Relaxed structures: La2Rh4AlGe3

One point defect at a time was put into La2Rh4AlGe3: Rh vacancy (site 1 of 3); Rh vacancy (site 3 of 3). The perfect cell has 30 atoms. Its lattice was held, and the atoms relaxed.

A neutral Rh vacancy (site 1 of 3) in La2Rh4AlGe3 (P-4m2), 30-atom cell, relaxed in r2SCAN:
{"group": "C222", "cell": {"a": 5.994, "b": 17.982, "c": 10.342}, "sites": [["Al", "2c", 0, 0.5, 0.5], ["Al", "4h", 0, 0.1562, 0.5], ["Ge", "2d", 0, 0, 0.5], ["Ge", "4h", 0, 0.3435, 0.5], ["Ge", "4k", 0.25, 0.25, 0.1391], ["Ge", "8l", 0.2382, 0.0852, 0.8876], ["La", "4k", 0.25, 0.25, 0.7372], ["La", "8l", 0.2452, 0.4175, 0.2382], ["Rh", "2b", 0, 0.5, 0], ["Rh", "4g", 0, 0.175, 0], ["Rh", "4g", 0, 0.3322, 0], ["Rh", "4k", 0.25, 0.25, 0.3881], ["Rh", "8l", 0.247, 0.078, 0.6435]]}

A neutral Rh vacancy (site 1 of 3) in La2Rh4AlGe3 (P-4m2), 30-atom cell, relaxed in PBEsol:
{"group": "C222", "cell": {"a": 5.943, "b": 17.828, "c": 10.287}, "sites": [["Al", "2c", 0, 0.5, 0.5], ["Al", "4h", 0, 0.1574, 0.5], ["Ge", "2d", 0, 0, 0.5], ["Ge", "4h", 0, 0.3425, 0.5], ["Ge", "4k", 0.25, 0.25, 0.1399], ["Ge", "8l", 0.2336, 0.0839, 0.8883], ["La", "4k", 0.25, 0.25, 0.7389], ["La", "8l", 0.2425, 0.4173, 0.2393], ["Rh", "2b", 0, 0.5, 0], ["Rh", "4g", 0, 0.1755, 0], ["Rh", "4g", 0, 0.3327, 0], ["Rh", "4k", 0.25, 0.25, 0.3855], ["Rh", "8l", 0.2464, 0.0783, 0.6443]]}

A neutral Rh vacancy (site 3 of 3) in La2Rh4AlGe3 (P-4m2), 30-atom cell, relaxed in r2SCAN:
29
Lattice="4.2383 4.2383 0 -4.2383 8.4766 0 0 0 10.3417" pbc="T T T"
Rh -0.003 4.273 0.001
Rh 2.087 6.365 0.013
Rh -2.087 10.588 0.013
Rh 0.003 12.68 0.001
Ge 2.119 4.238 1.337
Ge -2.101 8.444 1.311
Ge 2.101 8.509 1.311
La 0 2.119 2.491
La 0.031 6.337 2.647
La -0.031 10.617 2.647
Rh -2.102 8.474 3.822
Rh 2.102 8.479 3.822
Rh 2.119 4.238 3.885
Ge 0.032 0.13 5.189
Al 1.966 2.095 5.179
Ge -0.032 4.109 5.189
Al -2.119 6.357 5.208
Al 2.273 6.381 5.179
Ge 0 8.477 5.235
Rh 0.107 6.259 6.453
Rh -0.107 10.694 6.453
La 2.119 4.238 7.737
La -2.109 8.468 7.715
La 2.109 8.485 7.715
Ge 0 6.361 8.968
Ge 0 10.592 8.968
Ge 0 2.119 9.157
Rh -2.119 6.357 10.294
Rh 0 8.477 10.306

A neutral Rh vacancy (site 3 of 3) in La2Rh4AlGe3 (P-4m2), 30-atom cell, relaxed in PBEsol:
29
Lattice="4.2021 4.2021 0 -4.2021 8.4043 0 0 0 10.2867" pbc="T T T"
Rh 2.074 6.314 0.003
Rh -2.074 10.495 0.003
Ge -2.116 4.233 1.319
Ge 2.101 4.202 1.328
Ge -2.087 8.374 1.319
La 0 2.101 2.469
La 0.035 6.283 2.627
La -0.035 10.525 2.627
Rh 2.101 4.202 3.844
Rh -2.086 8.41 3.808
Rh 2.086 8.398 3.808
Ge 0.021 0.128 5.169
Al 1.934 2.091 5.171
Ge -0.021 4.074 5.169
Al -2.101 6.303 5.18
Al 2.268 6.314 5.171
Ge 0 8.404 5.209
Rh 0.104 6.209 6.424
Rh -0.104 10.6 6.424
La 2.101 4.202 7.711
La -2.089 8.394 7.681
La 2.089 8.415 7.681
Ge -0.001 6.309 8.912
Ge 0.001 10.5 8.912
Ge 0 2.101 9.054
Rh -2.101 6.303 10.244
Rh -0.005 4.232 10.279
Rh 0 8.404 10.257
Rh 0.005 12.577 10.279
